Relaxed structures: Bi2O2Se

In Bi2O2Se, one Se atom in 5 was replaced by Cl, Br or Sb. All runs used one cell of 25 atoms, in which the atoms and the lattice relaxed.

Cl substituting for Se in Bi2O2Se (I4/mmm), 1 in 5, relaxed in PBE (VASP):
{"group": "I4/m", "cell": {"a": 8.873, "c": 12.232}, "sites": [["Bi", "4e", 0, 0, 0.3527], ["Bi", "16i", 0.1064, 0.3058, 0.1478], ["Cl", "2a", 0, 0, 0], ["O", "4d", 0, 0.5, 0.25], ["O", "16i", 0.0984, 0.7988, 0.2484], ["Se", "8h", 0.0992, 0.3005, 0.5]]}

Br substituting for Se in Bi2O2Se (I4/mmm), 1 in 5, relaxed in PBE (VASP):
{"group": "I4/m", "cell": {"a": 8.897, "c": 12.264}, "sites": [["Bi", "4e", 0, 0, 0.3517], ["Bi", "16i", 0.1077, 0.3071, 0.1482], ["Br", "2a", 0, 0, 0], ["O", "4d", 0, 0.5, 0.25], ["O", "16i", 0.0983, 0.799, 0.2482], ["Se", "8h", 0.0986, 0.3004, 0.5]]}

Sb substituting for Se in Bi2O2Se (I4/mmm), 1 in 5, spin-polarized, relaxed in PBE (VASP):
{"group": "I4/m", "cell": {"a": 8.801, "c": 12.652}, "sites": [["Bi", "4e", 0, 0, 0.3496], ["Bi", "16i", 0.0996, 0.3007, 0.1486], ["O", "4d", 0, 0.5, 0.25], ["O", "16i", 0.1004, 0.8008, 0.2502], ["Sb", "2a", 0, 0, 0], ["Se", "8h", 0.1007, 0.3027, 0.5]]}
